Relaxed structures: K2AcBiSe4

One point defect at a time was put into K2AcBiSe4: Bi vacancy; Se interstitial; Cu interstitial. The perfect cell has 32 atoms. Its lattice was held, and the atoms relaxed.

K2AcBiSe4 (P2/m), relaxed in r2SCAN:
{"group": "P2/m", "cell": {"a": 7.659, "b": 4.442, "c": 8.096, "beta": 108.5}, "sites": [["Ac", "1g", 0.5, 0, 0.5], ["Bi", "1f", 0, 0.5, 0.5], ["K", "1a", 0, 0, 0], ["K", "1e", 0.5, 0.5, 0], ["Se", "2m", 0.2279, 0, 0.7149], ["Se", "2n", 0.2493, 0.5, 0.2803]]}

A neutral Bi vacancy in K2AcBiSe4 (P2/m), 32-atom cell, spin-polarized, relaxed in r2SCAN:
{"group": "C2/m", "cell": {"a": 15.317, "b": 17.77, "c": 9.211, "beta": 123.54}, "sites": [["Ac", "8j", 0.2449, 0.3755, 0.4974], ["Bi", "2c", 0, 0, 0.5], ["Bi", "4h", 0, 0.2525, 0.5], ["K", "2a", 0, 0, 0], ["K", "2b", 0, 0.5, 0], ["K", "4g", 0, 0.2408, 0], ["K", "8j", 0.2494, 0.1245, 0.0006], ["Se", "4i", 0.2369, 0, 0.7219], ["Se", "4i", 0.2467, 0, 0.2644], ["Se", "8j", 0.0041, 0.3596, 0.276], ["Se", "8j", 0.0095, 0.123, 0.2902], ["Se", "8j", 0.2315, 0.249, 0.7174]]}

A neutral Bi vacancy in K2AcBiSe4 (P2/m), 32-atom cell, spin-polarized, relaxed in PBEsol:
{"group": "C2/m", "cell": {"a": 15.157, "b": 17.58, "c": 9.121, "beta": 123.53}, "sites": [["Ac", "8j", 0.2442, 0.3758, 0.4978], ["Bi", "2c", 0, 0, 0.5], ["Bi", "4h", 0, 0.2508, 0.5], ["K", "2a", 0, 0, 0], ["K", "2b", 0, 0.5, 0], ["K", "4g", 0, 0.2409, 0], ["K", "8j", 0.2492, 0.1244, 0.0003], ["Se", "4i", 0.2361, 0, 0.7206], ["Se", "4i", 0.2476, 0, 0.2649], ["Se", "8j", 0.0037, 0.3602, 0.2743], ["Se", "8j", 0.01, 0.1232, 0.2905], ["Se", "8j", 0.2322, 0.2485, 0.7175]]}

A neutral Se interstitial in K2AcBiSe4 (P2/m), 32-atom cell, relaxed in r2SCAN:
33
Lattice="5.0891 0 7.6777 -7.6586 8.8848 -0.0007 -7.6586 -8.8848 -0.0007" pbc="T T T"
K -3.39 -2.39 0.261
K -3.39 2.39 0.261
Se -6.451 -6.653 2.028
Se -6.451 6.653 2.028
Se -10.132 -4.152 2.058
Se -6.357 -2.218 2.082
Se -6.357 2.218 2.082
Se -10.132 4.152 2.058
Se -10.174 0 2.158
Se -2.314 0 2.219
Bi -1.313 -2.499 3.633
Bi -1.313 2.499 3.633
Ac -5.017 0 3.742
Ac -5.096 -4.492 3.763
Bi -8.9 -2.118 3.773
Bi -8.9 2.118 3.773
Ac -5.096 4.492 3.763
Ac 2.455 0 3.878
Se -7.719 -4.389 5.388
Se -3.722 -2.274 5.406
Se -7.646 0 5.433
Se -3.722 2.274 5.406
Se -7.719 4.389 5.388
Se -3.647 -6.681 5.454
Se -3.647 6.681 5.454
Se 0.103 -1.184 5.702
Se 0.103 1.184 5.702
K -2.457 -4.351 7.585
K -6.392 -2.155 7.564
K -10.139 0 7.594
K -2.464 0 7.595
K -6.392 2.155 7.564
K -2.457 4.351 7.585

A neutral Se interstitial in K2AcBiSe4 (P2/m), 32-atom cell, relaxed in PBEsol:
33
Lattice="5.0365 0 7.6038 -7.5787 8.79 -0.0012 -7.5787 -8.79 -0.0012" pbc="T T T"
K -3.355 -2.365 0.264
K -3.355 2.365 0.265
Se -6.38 -6.585 2
Se -10.038 -4.092 2.031
Se -10.038 4.092 2.031
Se -6.38 6.585 2
Se -6.293 -2.198 2.069
Se -10.068 0 2.145
Se -6.293 2.198 2.069
Se -2.291 0 2.194
Bi -1.308 -2.472 3.577
Bi -1.308 2.472 3.577
Ac -5.044 -4.454 3.732
Bi -8.797 -2.098 3.742
Ac -4.964 0 3.707
Bi -8.797 2.098 3.742
Ac -5.044 4.454 3.732
Ac 2.423 0 3.846
Se -7.634 -4.367 5.348
Se -3.684 -2.25 5.349
Se -3.684 2.25 5.349
Se -7.634 4.367 5.348
Se -3.614 -6.611 5.407
Se -7.556 0 5.388
Se -3.614 6.611 5.407
Se 0.116 -1.194 5.639
Se 0.116 1.194 5.639
K -2.434 -4.302 7.512
K -6.326 -2.13 7.488
K -10.033 0 7.516
K -2.431 0 7.517
K -6.326 2.13 7.488
K -2.434 4.302 7.512

A neutral Cu interstitial in K2AcBiSe4 (P2/m), 32-atom cell, relaxed in r2SCAN:
33
Lattice="5.0891 0 7.6777 -7.6586 8.8848 -0.0007 -7.6586 -8.8848 -0.0007" pbc="T T T"
K -7.634 -0.093 0.018
K -7.634 8.843 0.018
Se -6.389 2.136 2.089
Se -10.028 4.375 2.136
Se -2.425 4.375 2.098
Se -6.389 6.614 2.089
Se -6.473 -6.574 2.162
Se -6.473 -2.445 2.162
Se -2.47 -0.12 2.183
Se -10.129 -0.015 2.182
Cu -7.801 -4.51 2.902
Bi -1.196 -2.313 3.783
Ac -5.119 -0.116 3.794
Ac -12.777 -0.018 3.793
Bi -8.855 2.179 3.783
Ac -5.045 4.375 3.758
Ac -4.876 -4.51 3.903
Bi -9.04 -2.117 3.947
Bi -1.382 1.983 3.947
Se -7.674 -4.51 5.406
Se -7.644 4.375 5.411
Se -3.676 -6.789 5.522
Se -3.676 -2.231 5.522
Se -0.059 -0.109 5.491
Se -7.718 -0.026 5.49
Se -3.802 2.114 5.526
Se -3.802 6.636 5.526
K -2.465 -4.51 7.472
K -6.327 -2.265 7.633
K 1.331 2.13 7.634
K -2.495 4.375 7.609
K 1.273 -2.33 7.667
K -6.386 2.195 7.667

A neutral Cu interstitial in K2AcBiSe4 (P2/m), 32-atom cell, relaxed in PBEsol:
33
Lattice="5.0365 0 7.6038 -7.5787 8.79 -0.0012 -7.5787 -8.79 -0.0012" pbc="T T T"
K -7.556 -0.083 0.016
K -7.556 8.74 0.016
Se -6.41 -6.508 2.149
Se -6.41 -2.416 2.149
Se -6.317 2.117 2.066
Se -9.928 4.328 2.108
Se -2.39 4.328 2.095
Se -6.317 6.54 2.066
Se -2.45 -0.119 2.158
Se -10.029 -0.014 2.157
Cu -7.683 -4.462 2.857
Bi -1.184 -2.285 3.749
Bi -8.762 2.152 3.748
Ac -4.993 4.328 3.724
Ac -5.068 -0.111 3.758
Ac -12.647 -0.023 3.756
Ac -4.818 -4.462 3.869
Bi -8.946 -2.102 3.901
Bi -1.367 1.969 3.902
Se -7.594 -4.462 5.348
Se -0.056 -0.113 5.444
Se -7.635 -0.02 5.443
Se -7.562 4.328 5.359
Se -3.635 -6.724 5.469
Se -3.635 -2.199 5.469
Se -3.778 2.09 5.476
Se -3.778 6.566 5.476
K -2.435 -4.462 7.389
K -2.472 4.328 7.532
K 1.256 -2.305 7.596
K -6.259 -2.24 7.558
K 1.32 2.107 7.559
K -6.323 2.172 7.595
